Crystal record: LiCuSn (P63/mmc)

This crystal was modelled from LuCuSn (P63mc) by replacing Lu by Li.

PBEsol: plane-wave DFT (VASP), gave the structure
MACE-MPA-0: machine-learned potential, relaxed for itself

Computing times, on virtual CPUs of a shared server
Method | k-points | One run
PBEsol (VASP) | 10×10×6 | not given
MS2 (GPAW) | 10×10×6 | 5.9 min on 2 CPUs
MACE-MPA-0 | n/a | under 1 s on 1 CPU
One run is the wall time to compute the 6-atom cell from scratch, at fixed geometry with those k-points, plus any analysis of its bands, orbitals and charges, which differs between methods.

The cell's proportions changed by 24% as it relaxed. The density of states is a broadened average over interpolated bands, and can be 20% or more from the value at the Fermi level itself.

The crystal is hexagonal (P63/mmc). Its primitive cell in extended XYZ format, in Å:
6
Lattice="4.4611 0 0 -2.2306 3.8635 0 0 0 5.7049" pbc="T T T"
Cu 2.231 1.288 4.379
Cu 0 2.576 1.526
Sn 0 2.576 4.379
Sn 2.231 1.288 1.526
Li 0 0 0.1
Li 0 0 2.952

Property | PBEsol | MACE-MPA-0
Formation energy (eV/atom) | −0.247 | −0.224
Volume per atom (Å³) | 16.39 | 17.19
Bulk modulus (GPa) | n/a | 59
Density of states at E_F (states/eV per atom) | 0.25 | n/a

It has no band gap in PBEsol, and the states at the Fermi level are mainly Sn p and Cu d. With 14×14×8 k-points in place of 10×10×6, PBEsol gives a density of states at E_F of 0.28 states/eV per atom.

At 0 K, MACE-MPA-0 finds no imaginary vibration in a supercell of 48 atoms.